Relaxed structures: Sr4IrO6

The amount of Cl in Sr4IrO6 was varied, by putting it in place of one O atom in cells of 44 and 22 atoms. In each cell the atoms and the lattice relaxed.

Sr4IrO6 (R-3c), spin-polarized, relaxed in r2SCAN:
{"group": "R-3c", "cell": {"a": 9.753, "c": 11.844}, "sites": [["Ir", "6b", 0, 0, 0], ["O", "36f", 0.0269, 0.1848, 0.4008], ["Sr", "6a", 0, 0, 0.25], ["Sr", "18e", 0, 0.3657, 0.25]]}

Cl substituting for O in Sr4IrO6 (R-3c), 4.17% Cl, spin-polarized, relaxed in r2SCAN:
44
Lattice="0.0348 5.6262 7.9689 4.9068 2.8199 -7.9524 -4.9779 2.8206 -7.9958" pbc="T T T"
Sr 0.054 5.54 -13.014
O -1.105 4.313 -11.207
O 1.685 5.399 -11.153
Cl -0.721 7.472 -11.24
Ir -0.032 5.616 -9.932
O 0.589 4.055 -8.772
O -1.782 5.843 -8.759
O 1.047 6.936 -8.679
Sr -3.691 5.623 -6.997
Sr -0.124 5.617 -6.983
Sr 1.808 8.744 -7.032
Sr 1.765 2.58 -6.932
O -3.239 3.047 -6.839
O 3.876 4.12 -6.763
O -0.618 9.709 -6.777
O 0.973 4.293 -5.2
Sr 2.894 6.05 -5.241
O 0.569 7.217 -5.223
O -1.708 5.404 -5.102
Sr -1.332 2.773 -4.967
Sr -1.846 8.185 -4.933
Ir -0.013 5.635 -3.992
Sr 1.708 2.986 -2.974
Sr 1.284 8.477 -2.996
Sr -2.904 5.327 -2.867
O 1.648 5.896 -2.897
O -0.619 4.063 -2.759
O -1.007 6.974 -2.771
O 0.597 1.503 -1.214
O -3.873 7.121 -1.209
O 3.222 8.181 -1.138
Sr -1.837 2.503 -1.025
Sr 0.093 5.654 -0.997
Sr -1.795 8.756 -1.027
Sr 3.599 5.662 -0.724
Ir -4.929 8.439 -0.037
O -1.002 4.325 0.72
O 1.731 5.464 0.84
O -0.604 7.191 0.818
Ir 0.016 5.636 1.98
O 0.657 4.096 3.102
O -1.706 5.816 3.13
O 1.013 6.938 3.23
Sr -0.063 5.5 4.97

Cl substituting for O in Sr4IrO6 (R-3c), 4.17% Cl, spin-polarized, relaxed in PBEsol:
44
Lattice="0.0214 5.5861 7.9097 4.8542 2.7984 -7.9003 -4.9212 2.8124 -7.9367" pbc="T T T"
Sr 0.038 5.5 -12.93
Cl -0.71 7.4 -11.154
O -1.082 4.291 -11.107
O 1.657 5.357 -11.064
Ir -0.023 5.574 -9.864
O 0.597 4.03 -8.717
O -1.735 5.809 -8.708
O 1.032 6.879 -8.644
Sr 1.771 8.686 -6.989
Sr 1.753 2.564 -6.871
Sr -3.642 5.587 -6.936
Sr -0.107 5.576 -6.927
O -3.211 3.029 -6.79
O 3.844 4.109 -6.701
O -0.649 9.622 -6.716
O 0.972 4.259 -5.164
Sr 2.895 5.999 -5.195
O 0.58 7.161 -5.18
O -1.718 5.382 -5.101
Sr -1.325 2.791 -4.942
Sr -1.837 8.125 -4.914
Ir -0.017 5.604 -3.968
Sr 1.675 2.985 -2.953
Sr 1.271 8.389 -2.975
Sr -2.893 5.335 -2.869
O -0.64 4.056 -2.752
O 1.659 5.838 -2.843
O -1.004 6.951 -2.757
O 0.613 1.518 -1.218
O -3.853 7.059 -1.213
O 3.182 8.134 -1.13
Sr -1.789 2.495 -1.01
Sr 0.069 5.63 -0.996
Sr -1.804 8.686 -1.023
Sr 3.532 5.633 -0.742
Ir -4.889 8.389 -0.033
O -1.006 4.299 0.711
O 1.686 5.404 0.834
O -0.624 7.163 0.795
Ir -0.003 5.603 1.962
O 0.618 4.046 3.097
O -1.696 5.805 3.102
O 0.99 6.9 3.2
Sr -0.058 5.483 4.936

Cl substituting for O in Sr4IrO6 (R-3c), 4.17% Cl, spin-polarized, relaxed in HSE06:
44
Lattice="0.0598 5.6287 7.9527 4.8872 2.8356 -7.9308 -4.9841 2.8221 -7.9953" pbc="T T T"
Sr 0.039 5.544 -12.994
O -1.117 4.33 -11.19
Cl -0.726 7.485 -11.227
O 1.667 5.404 -11.14
Ir -0.043 5.631 -9.92
O 0.567 4.073 -8.758
O -1.785 5.869 -8.746
O 1.032 6.951 -8.675
Sr -3.702 5.627 -7.003
Sr -0.129 5.637 -6.979
Sr 1.811 8.762 -7.032
Sr 1.746 2.591 -6.916
O -3.257 3.065 -6.843
O 3.868 4.107 -6.759
O -0.609 9.729 -6.776
O 0.969 4.323 -5.193
Sr 2.884 6.068 -5.228
O 0.566 7.224 -5.212
O -1.695 5.414 -5.093
Sr -1.321 2.784 -4.96
Sr -1.849 8.199 -4.925
Ir -0.011 5.649 -3.991
Sr 1.704 2.984 -2.965
Sr 1.273 8.496 -2.986
Sr -2.887 5.314 -2.871
O 1.633 5.921 -2.9
O -0.61 4.081 -2.765
O -1.007 6.97 -2.775
O 0.588 1.495 -1.212
O -3.867 7.143 -1.207
O 3.239 8.181 -1.127
Sr -1.842 2.498 -1.033
Sr 0.091 5.657 -1.004
Sr -1.78 8.783 -1.032
Sr 3.603 5.67 -0.706
Ir -4.912 8.439 -0.052
O -0.989 4.324 0.71
O 1.714 5.48 0.846
O -0.578 7.188 0.818
Ir 0.028 5.642 1.972
O 0.649 4.11 3.081
O -1.661 5.816 3.099
O 1.024 6.944 3.236
Sr -0.04 5.504 4.962

Cl substituting for O in Sr4IrO6 (R-3c), 8.33% Cl, spin-polarized, relaxed in r2SCAN:
22
Lattice="5.0236 2.7395 4.1483 -4.9021 2.8185 3.9406 0.128 -5.6659 4.1206" pbc="T T T"
Sr 0.31 -0.014 2.99
O -0.918 -1.279 4.724
Cl -0.581 1.886 4.813
Sr 1.331 -2.812 5.034
O 1.866 -0.233 4.959
Sr -3.101 0.159 5.007
O -3.206 3.134 4.959
O -0.834 -4.33 5.329
Sr 2.194 2.397 5.385
O 4.508 1.185 5.497
Ir 0.126 -0.031 6.114
O -4.265 -1.348 6.693
Sr -1.838 -2.419 6.805
O 1.126 4.191 6.897
O 3.436 -3.236 7.209
O 0.736 -1.63 7.175
Sr 3.249 -0.429 7.228
O -1.627 0.158 7.292
O 1.166 1.172 7.503
Sr -1.083 2.692 7.468
Sr 0.015 -0.337 9.14
Ir 0.261 -0.118 12.189

Cl substituting for O in Sr4IrO6 (R-3c), 8.33% Cl, spin-polarized, relaxed in PBEsol:
22
Lattice="4.9843 2.7217 4.0986 -4.8845 2.8067 3.9143 0.1229 -5.5964 4.0547" pbc="T T T"
Sr 0.277 -0.03 2.947
O -0.931 -1.244 4.695
Cl -0.558 1.861 4.75
O 1.827 -0.229 4.906
Sr -3.107 0.204 4.935
Sr 1.359 -2.816 5.012
O -3.162 3.052 4.958
O -0.83 -4.253 5.279
Sr 2.159 2.428 5.303
O 4.437 1.174 5.403
Ir 0.114 -0.016 6.044
Sr -1.841 -2.397 6.738
O -4.228 -1.289 6.654
O 1.102 4.157 6.811
O 3.366 -3.138 7.067
O 0.704 -1.599 7.108
Sr 3.235 -0.408 7.141
O -1.611 0.187 7.2
Sr -1.146 2.739 7.336
O 1.151 1.182 7.392
Sr 0.014 -0.271 9.048
Ir 0.23 -0.076 12.05

Cl substituting for O in Sr4IrO6 (R-3c), 8.33% Cl, spin-polarized, relaxed in HSE06:
22
Lattice="5.0347 2.7262 4.162 -4.8883 2.8206 3.9135 0.1536 -5.6713 4.1254" pbc="T T T"
Sr 0.329 -0.005 2.982
O -0.897 -1.269 4.721
Cl -0.565 1.879 4.818
O -3.208 3.16 4.916
Sr 1.329 -2.804 5.014
O 1.88 -0.233 4.953
Sr -3.078 0.137 4.992
O -0.805 -4.345 5.319
Sr 2.221 2.373 5.399
O 4.545 1.182 5.507
Ir 0.15 -0.036 6.108
O -4.246 -1.361 6.668
Sr -1.802 -2.419 6.803
O 1.146 4.189 6.892
O 3.495 -3.266 7.249
O 0.762 -1.634 7.158
Sr 3.262 -0.456 7.237
O -1.59 0.15 7.287
O 1.195 1.15 7.499
Sr -1.038 2.673 7.476
Sr 0.049 -0.364 9.132
Ir 0.316 -0.134 12.178
